Relaxed structures from a DFT study of 3C-SiC (F-43m) with As on 6.25% of the Si sites (3.0×10²¹ cm⁻³); periodic array of neutral dopants, at the undoped r2SCAN lattice

They can include metastable forms, forms that only their symmetry keeps from distorting, and reference structures, such as a clean host or a free molecule. Many lattices were held, and may come from another functional.

A doped cell (Si15C16As), relaxed in r2SCAN on the undoped crystal's lattice:
{"group": "I-43m", "cell": {"a": 8.713}, "sites": [["As", "2a", 0, 0, 0], ["C", "8c", 0.1279, 0.1279, 0.1279], ["C", "24g", 0.1248, 0.1248, 0.6251], ["Si", "6b", 0, 0, 0.5], ["Si", "24g", 0.0014, 0.2518, 0.7482]]}
